Orthorhombic CoRuSi4 from first principles

This crystal was built from CoNiSi4 (Pmmn; itself made from CoSi2 by substitution) by replacing Ni by Ru.

We optimised the atoms and lattice with plane-wave PBE, keeping the symmetry. For comparison we relaxed it with the machine-learned potential MACE-MPA-0 and r2SCAN.

Computing times, on virtual CPUs of a shared Intel Xeon (Granite Rapids) server
Method | k-points | One run
PBE | 8×6×4 | 1.7 min on 1 CPU
r2SCAN | 8×6×4 | 58 s on 1 CPU
MACE-MPA-0 | n/a | under 1 s on 1 CPU
One run is the wall time to compute the 12-atom cell from scratch, at fixed geometry with those k-points, plus any analysis of its bands, orbitals and charges, which differs between methods.

A machine-learned potential finds that this structure, once disturbed, distorts and gains at least 52 meV per atom. The density of states is a broadened average over interpolated bands, and can be 20% or more from the value at the Fermi level itself. The properties listed below are for a state with no moment on Co.

The crystal is orthorhombic (Pmmn). Its primitive cell in fractional coordinates:
a, b, c = 3.793, 5.301, 8.306 Å; α, β, γ = 90°, 90°, 90°
Si 0 0.2444 0.3797
Si 0 0.7647 0.8371
Si 0.5 0.7444 0.6203
Si 0.5 0.2647 0.1629
Si 0 0.2353 0.8371
Si 0 0.7556 0.3797
Si 0.5 0.7353 0.1629
Si 0.5 0.2556 0.6203
Co 0 0 0.6098
Co 0.5 0.5 0.3902
Ru 0.5 0.5 0.9054
Ru 0 0 0.0946

At 0 K, MACE-MPA-0 finds it unstable, with imaginary vibration at the zone centre (down to 87i cm⁻¹).

Method | Formation energy (eV/atom) | Volume per atom (Å³) | Density of states within 0.4 eV of E_F (states/eV per atom)
PBE | −0.388 | 13.92 | 0.30
MACE-MPA-0 | −0.385 | 13.99 | n/a
r2SCAN | −0.369 | 13.61 | 0.25

It has no band gap in PBE.